Relaxed structures: InFeO3

In InFeO3 at 3 GPa, every Fe atom was replaced by Al, Mn or Ga. Each began in the structure of InFeO3, and the atoms and the lattice relaxed at 3 GPa within its symmetry.

InFeO3 (P63/mmc), at 3 GPa, spin-polarized, not the ground state, relaxed in LDA (VASP) (doubtful):
{"group": "P6_3/mmc", "cell": {"a": 3.245, "c": 11.714}, "sites": [["Fe", "2c", "1/3", "2/3", 0.25], ["In", "2a", 0, 0, 0], ["O", "2b", 0, 0, 0.25], ["O", "4f", "1/3", "2/3", 0.0893]]}

InFeO3 (P63/mmc), at 3 GPa, spin-polarized, not the ground state, relaxed in optPBE-vdW (VASP) (doubtful):
{"group": "P6_3/mmc", "cell": {"a": 3.331, "c": 11.948}, "sites": [["Fe", "2c", "1/3", "2/3", 0.25], ["In", "2a", 0, 0, 0], ["O", "2b", 0, 0, 0.25], ["O", "4f", "1/3", "2/3", 0.0886]]}

InAlO3 (P63/mmc), at 3 GPa, relaxed in r2SCAN (our DFT code):
{"group": "P6_3/mmc", "cell": {"a": 3.236, "c": 11.819}, "sites": [["Al", "2c", "1/3", "2/3", 0.25], ["In", "2a", 0, 0, 0], ["O", "2b", 0, 0, 0.25], ["O", "4f", "1/3", "2/3", 0.0918]]}

InAlO3 (P63/mmc), at 3 GPa, relaxed in LDA (VASP):
{"group": "P6_3/mmc", "cell": {"a": 3.215, "c": 11.753}, "sites": [["Al", "2c", "1/3", "2/3", 0.25], ["In", "2a", 0, 0, 0], ["O", "2b", 0, 0, 0.25], ["O", "4f", "1/3", "2/3", 0.0918]]}

InAlO3 (P63/mmc), at 3 GPa, relaxed in HSE06 (our DFT code):
{"group": "P6_3/mmc", "cell": {"a": 3.233, "c": 11.789}, "sites": [["Al", "2c", "1/3", "2/3", 0.25], ["In", "2a", 0, 0, 0], ["O", "2b", 0, 0, 0.25], ["O", "4f", "1/3", "2/3", 0.0915]]}

InMnO3 (P63/mmc), at 3 GPa, spin-polarized, relaxed in r2SCAN (our DFT code):
{"group": "P6_3/mmc", "cell": {"a": 3.383, "c": 11.586}, "sites": [["In", "2a", 0, 0, 0], ["Mn", "2c", "1/3", "2/3", 0.25], ["O", "2b", 0, 0, 0.25], ["O", "4f", "1/3", "2/3", 0.0855]]}

InMnO3 (P63/mmc), at 3 GPa, spin-polarized, relaxed in PBEsol (our DFT code):
{"group": "P6_3/mmc", "cell": {"a": 3.339, "c": 11.679}, "sites": [["In", "2a", 0, 0, 0], ["Mn", "2c", "1/3", "2/3", 0.25], ["O", "2b", 0, 0, 0.25], ["O", "4f", "1/3", "2/3", 0.0871]]}

InMnO3 (P63/mmc), at 3 GPa, spin-polarized, relaxed in LDA (VASP):
{"group": "P6_3/mmc", "cell": {"a": 3.298, "c": 11.644}, "sites": [["In", "2a", 0, 0, 0], ["Mn", "2c", "1/3", "2/3", 0.25], ["O", "2b", 0, 0, 0.25], ["O", "4f", "1/3", "2/3", 0.0876]]}

InMnO3 (P63/mmc), at 3 GPa, spin-polarized, relaxed in HSE06 (our DFT code):
{"group": "P6_3/mmc", "cell": {"a": 3.393, "c": 11.461}, "sites": [["In", "2a", 0, 0, 0], ["Mn", "2c", "1/3", "2/3", 0.25], ["O", "2b", 0, 0, 0.25], ["O", "4f", "1/3", "2/3", 0.0851]]}

InGaO3 (P63/mmc), at 3 GPa, relaxed in r2SCAN (our DFT code):
{"group": "P6_3/mmc", "cell": {"a": 3.305, "c": 11.981}, "sites": [["Ga", "2c", "1/3", "2/3", 0.25], ["In", "2a", 0, 0, 0], ["O", "2b", 0, 0, 0.25], ["O", "4f", "1/3", "2/3", 0.0875]]}

InGaO3 (P63/mmc), at 3 GPa, relaxed in LDA (VASP):
{"group": "P6_3/mmc", "cell": {"a": 3.283, "c": 11.891}, "sites": [["Ga", "2c", "1/3", "2/3", 0.25], ["In", "2a", 0, 0, 0], ["O", "2b", 0, 0, 0.25], ["O", "4f", "1/3", "2/3", 0.0875]]}

InGaO3 (P63/mmc), at 3 GPa, relaxed in optPBE-vdW (VASP):
{"group": "P6_3/mmc", "cell": {"a": 3.353, "c": 12.17}, "sites": [["Ga", "2c", "1/3", "2/3", 0.25], ["In", "2a", 0, 0, 0], ["O", "2b", 0, 0, 0.25], ["O", "4f", "1/3", "2/3", 0.0874]]}

InGaO3 (P63/mmc), at 3 GPa, relaxed in HSE06 (our DFT code):
{"group": "P6_3/mmc", "cell": {"a": 3.302, "c": 11.98}, "sites": [["Ga", "2c", "1/3", "2/3", 0.25], ["In", "2a", 0, 0, 0], ["O", "2b", 0, 0, 0.25], ["O", "4f", "1/3", "2/3", 0.0872]]}
